Relaxed structures: Ag3Cu2

Films of Ag3Cu2 with (110) faces were cut to different thicknesses. Each has the bulk's composition, and bare surfaces. Indices refer to the conventional cell of the ordered crystal (I4/mmm). On the cubic axes of the simpler crystal in which Cu and Ag aren't told apart, (110) is of the type {100}. The in-plane lattice was held at the bulk's, and all atoms relaxed.

Ag3Cu2 (I4/mmm), relaxed in PBEsol:
{"group": "I4/mmm", "cell": {"a": 2.812, "c": 18.392}, "sites": [["Ag", "2a", 0, 0, 0], ["Ag", "4e", 0, 0, 0.3865], ["Cu", "4e", 0, 0, 0.2106]]}

Ag3Cu2 (I4/mmm), relaxed in r2SCAN+D4:
{"group": "I4/mmm", "cell": {"a": 2.824, "c": 18.472}, "sites": [["Ag", "2a", 0, 0, 0], ["Ag", "4e", 0, 0, 0.3859], ["Cu", "4e", 0, 0, 0.2112]]}

The (110) surface of Ag3Cu2 (I4/mmm), 4.0 Å film, relaxed in r2SCAN:
10
Lattice="9.5036 -0.0261 0 -0.8359 3.9235 0 0 0 14.9791" pbc="T T F"
Ag 2.039 0.434 6.451
Ag -0.418 1.962 6.495
Ag 6.628 3.463 6.451
Cu 5.294 1.128 6.61
Cu 3.374 2.77 6.61
Cu 3.792 0.808 8.369
Cu 4.876 3.09 8.369
Ag 0 0 8.484
Ag 7.046 1.501 8.528
Ag 1.621 2.396 8.528

The (110) surface of Ag3Cu2 (I4/mmm), 4.0 Å film, relaxed in PBEsol:
10
Lattice="9.4139 -0.0267 0 -0.8283 3.8881 0 0 0 14.9791" pbc="T T F"
Ag 2.008 0.428 6.467
Ag -0.414 1.944 6.505
Ag 6.577 3.434 6.467
Cu 5.252 1.119 6.611
Cu 3.334 2.743 6.611
Cu 3.748 0.798 8.368
Cu 4.838 3.063 8.368
Ag 0 0 8.474
Ag 6.991 1.489 8.512
Ag 1.594 2.372 8.512

The (110) surface of Ag3Cu2 (I4/mmm), 4.0 Å film, relaxed in r2SCAN+D4:
10
Lattice="9.4557 -0.0267 0 -0.8319 3.905 0 0 0 14.9791" pbc="T T F"
Ag 2.028 0.432 6.445
Ag 6.596 3.446 6.445
Ag -0.416 1.953 6.489
Cu 5.267 1.122 6.607
Cu 3.357 2.756 6.607
Cu 3.773 0.804 8.372
Cu 4.851 3.075 8.372
Ag 0 0 8.49
Ag 7.012 1.494 8.534
Ag 1.612 2.385 8.534

The (110) surface of Ag3Cu2 (I4/mmm), 5.9 Å film, relaxed in r2SCAN:
15
Lattice="9.5036 -0.0261 0 -0.8359 3.9235 0 0 0 16.9582" pbc="T T F"
Ag 2.114 0.45 6.419
Ag -0.418 1.962 6.427
Ag 6.553 3.447 6.419
Cu 5.242 1.117 6.667
Cu 3.426 2.781 6.667
Ag 0 0 8.479
Cu 3.73 0.795 8.479
Ag 7.13 1.519 8.479
Ag 1.537 2.378 8.479
Cu 4.937 3.103 8.479
Cu 5.242 1.117 10.291
Cu 3.426 2.781 10.291
Ag 2.114 0.45 10.539
Ag -0.418 1.962 10.531
Ag 6.553 3.447 10.539

The (110) surface of Ag3Cu2 (I4/mmm), 5.9 Å film, relaxed in PBEsol:
15
Lattice="9.4139 -0.0267 0 -0.8283 3.8881 0 0 0 16.9582" pbc="T T F"
Ag 2.071 0.441 6.446
Ag -0.414 1.944 6.449
Ag 6.515 3.42 6.446
Cu 5.205 1.109 6.671
Cu 3.38 2.752 6.671
Ag 0 0 8.479
Cu 3.692 0.786 8.479
Ag 7.067 1.505 8.479
Ag 1.519 2.356 8.479
Cu 4.894 3.075 8.479
Cu 5.205 1.109 10.287
Cu 3.38 2.752 10.287
Ag 2.071 0.441 10.512
Ag -0.414 1.944 10.509
Ag 6.515 3.42 10.512

The (110) surface of Ag3Cu2 (I4/mmm), 5.9 Å film, relaxed in r2SCAN+D4:
15
Lattice="9.4557 -0.0267 0 -0.8319 3.905 0 0 0 16.9582" pbc="T T F"
Ag 2.1 0.447 6.416
Ag -0.416 1.953 6.422
Ag 6.523 3.431 6.416
Cu 5.216 1.111 6.662
Cu 3.407 2.767 6.662
Ag 0 0 8.479
Cu 3.712 0.791 8.479
Ag 7.094 1.511 8.479
Ag 1.53 2.367 8.479
Cu 4.912 3.088 8.479
Cu 5.216 1.111 10.296
Cu 3.407 2.767 10.296
Ag 2.1 0.447 10.543
Ag -0.416 1.953 10.536
Ag 6.523 3.431 10.543

The (110) surface of Ag3Cu2 (I4/mmm), 7.9 Å film, relaxed in r2SCAN:
20
Lattice="9.5036 -0.0261 0 -0.8359 3.9235 0 0 0 18.9374" pbc="T T F"
Ag 2.168 0.462 6.414
Ag -0.418 1.962 6.351
Ag 6.5 3.436 6.414
Cu 5.209 1.11 6.705
Cu 3.458 2.788 6.705
Ag 0 0 8.363
Ag 7.135 1.52 8.433
Ag 1.533 2.377 8.433
Cu 3.745 0.798 8.559
Cu 4.922 3.1 8.559
Cu 5.34 1.138 10.379
Cu 3.327 2.76 10.379
Ag 1.951 0.416 10.504
Ag 6.717 3.482 10.504
Ag -0.418 1.962 10.575
Cu 3.876 0.826 12.232
Cu 4.791 3.072 12.232
Ag 6.918 1.474 12.523
Ag 1.75 2.424 12.523
Ag 0 0 12.586

The (110) surface of Ag3Cu2 (I4/mmm), 7.9 Å film, relaxed in PBEsol:
20
Lattice="9.4139 -0.0267 0 -0.8283 3.8881 0 0 0 18.9374" pbc="T T F"
Ag 2.118 0.451 6.447
Ag -0.414 1.944 6.39
Ag 6.467 3.41 6.447
Cu 5.177 1.103 6.709
Cu 3.408 2.758 6.709
Ag 0 0 8.384
Ag 7.069 1.506 8.446
Ag 1.517 2.355 8.446
Cu 3.707 0.79 8.555
Cu 4.879 3.072 8.555
Cu 5.293 1.128 10.382
Cu 3.292 2.734 10.382
Ag 1.931 0.411 10.491
Ag 6.655 3.45 10.491
Ag -0.414 1.944 10.554
Cu 3.823 0.814 12.228
Cu 4.763 3.047 12.228
Ag 0 0 12.548
Ag 6.881 1.466 12.491
Ag 1.704 2.395 12.491

The (110) surface of Ag3Cu2 (I4/mmm), 7.9 Å film, relaxed in r2SCAN+D4:
20
Lattice="9.4557 -0.0267 0 -0.8319 3.905 0 0 0 18.9374" pbc="T T F"
Ag 2.15 0.458 6.414
Ag -0.416 1.953 6.353
Ag 6.473 3.42 6.414
Cu 5.186 1.105 6.704
Cu 3.438 2.774 6.704
Ag 0 0 8.369
Ag 7.098 1.512 8.437
Ag 1.526 2.366 8.437
Cu 3.727 0.794 8.558
Cu 4.897 3.084 8.558
Cu 5.313 1.132 10.379
Cu 3.311 2.747 10.379
Ag 1.942 0.414 10.501
Ag 6.682 3.465 10.501
Ag -0.416 1.953 10.569
Cu 3.854 0.821 12.233
Cu 4.77 3.057 12.233
Ag 6.889 1.468 12.523
Ag 1.734 2.411 12.523
Ag 0 0 12.585
